Relaxed structures: TiNbMo

Films of TiNbMo with (11-20) faces were cut to different thicknesses. Each has the bulk's composition, and bare surfaces. The in-plane lattice was held at the bulk's, and all atoms relaxed.

TiNbMo (P3m1), relaxed in r2SCAN:
{"group": "P3m1", "cell": {"a": 4.497, "c": 2.857}, "sites": [["Mo", "1c", "2/3", "1/3", 0.6744], ["Nb", "1b", "1/3", "2/3", 0.3907], ["Ti", "1a", 0, 0, 0.9966]]}

TiNbMo (P3m1), relaxed in PBEsol:
{"group": "P3m1", "cell": {"a": 4.472, "c": 2.808}, "sites": [["Mo", "1c", "2/3", "1/3", 0.6746], ["Nb", "1b", "1/3", "2/3", 0.385], ["Ti", "1a", 0, 0, 0.0021]]}

The (11-20) surface of TiNbMo (P3m1), 4.5 Å film, relaxed in r2SCAN:
6
Lattice="7.7899 0 0 0 2.8574 0 0 0 15.2358" pbc="T T F"
Nb 1.277 1.115 6.534
Ti 3.928 2.84 6.567
Mo 6.479 1.936 6.723
Mo 2.584 1.936 8.513
Nb 5.172 1.115 8.702
Ti 0.033 2.84 8.669

The (11-20) surface of TiNbMo (P3m1), 4.5 Å film, relaxed in PBEsol:
6
Lattice="7.7451 0 0 0 2.8075 0 0 0 15.2358" pbc="T T F"
Nb 1.264 1.078 6.535
Ti 3.91 2.803 6.559
Mo 6.444 1.907 6.726
Mo 2.572 1.907 8.51
Nb 5.137 1.078 8.701
Ti 0.037 2.803 8.676

The (11-20) surface of TiNbMo (P3m1), 6.7 Å film, relaxed in r2SCAN:
9
Lattice="7.7899 0 0 0 2.8574 0 0 0 17.4717" pbc="T T F"
Nb 1.275 1.177 6.524
Ti 3.913 2.819 6.53
Mo 6.509 1.898 6.609
Nb 5.197 1.073 8.736
Mo 2.571 1.956 8.736
Ti 7.786 2.857 8.736
Nb 1.275 1.177 10.948
Mo 6.509 1.898 10.863
Ti 3.913 2.819 10.942

The (11-20) surface of TiNbMo (P3m1), 6.7 Å film, relaxed in PBEsol:
9
Lattice="7.7451 0 0 0 2.8075 0 0 0 17.4717" pbc="T T F"
Nb 1.271 1.132 6.533
Ti 3.892 2.787 6.534
Mo 6.467 1.873 6.62
Ti 7.743 0.005 8.736
Nb 5.16 1.043 8.736
Mo 2.561 1.924 8.736
Nb 1.271 1.132 10.939
Mo 6.467 1.873 10.852
Ti 3.892 2.787 10.938

The (11-20) surface of TiNbMo (P3m1), 8.9 Å film, relaxed in r2SCAN:
12
Lattice="7.7899 0 0 0 2.8574 0 0 0 19.7075" pbc="T T F"
Nb 1.276 1.155 6.533
Ti 3.918 2.83 6.548
Mo 6.508 1.916 6.668
Nb 5.202 1.097 8.74
Mo 2.578 1.944 8.671
Ti 7.783 2.839 8.73
Nb 1.307 1.097 10.968
Mo 6.473 1.944 11.036
Ti 3.888 2.839 10.977
Mo 2.613 1.916 13.04
Nb 5.171 1.155 13.174
Ti 0.023 2.83 13.16

The (11-20) surface of TiNbMo (P3m1), 8.9 Å film, relaxed in PBEsol:
12
Lattice="7.7451 0 0 0 2.8075 0 0 0 19.7075" pbc="T T F"
Nb 1.269 1.114 6.549
Ti 3.901 2.791 6.553
Mo 6.466 1.891 6.686
Nb 5.169 1.065 8.749
Mo 2.565 1.912 8.676
Ti 7.738 2.802 8.745
Nb 1.296 1.065 10.959
Mo 6.438 1.912 11.031
Ti 3.865 2.802 10.963
Mo 2.594 1.891 13.022
Nb 5.141 1.114 13.158
Ti 0.029 2.791 13.154

The (11-20) surface of TiNbMo (P3m1), 11.2 Å film, relaxed in r2SCAN:
15
Lattice="7.7899 0 0 0 2.8574 0 0 0 21.9433" pbc="T T F"
Nb 1.271 1.159 6.521
Ti 3.921 2.836 6.538
Mo 6.514 1.909 6.643
Nb 5.191 1.095 8.727
Mo 2.578 1.948 8.691
Ti 0.005 2.845 8.726
Nb 1.312 1.125 10.972
Mo 6.488 1.922 10.972
Ti 3.873 2.826 10.972
Nb 5.191 1.095 13.216
Ti 0.005 2.845 13.218
Mo 2.578 1.948 13.253
Mo 6.514 1.909 15.3
Nb 1.271 1.159 15.422
Ti 3.921 2.836 15.406

The (11-20) surface of TiNbMo (P3m1), 11.2 Å film, relaxed in PBEsol:
15
Lattice="7.7451 0 0 0 2.8075 0 0 0 21.9433" pbc="T T F"
Nb 1.269 1.118 6.547
Ti 3.908 2.796 6.547
Mo 6.47 1.886 6.669
Nb 5.157 1.062 8.745
Mo 2.566 1.916 8.706
Ti 0.004 2.806 8.741
Nb 1.302 1.091 10.972
Mo 6.448 1.89 10.972
Ti 3.846 2.793 10.972
Nb 5.157 1.062 13.198
Mo 2.566 1.916 13.237
Ti 0.004 2.806 13.202
Mo 6.47 1.886 15.274
Nb 1.269 1.118 15.396
Ti 3.908 2.796 15.396
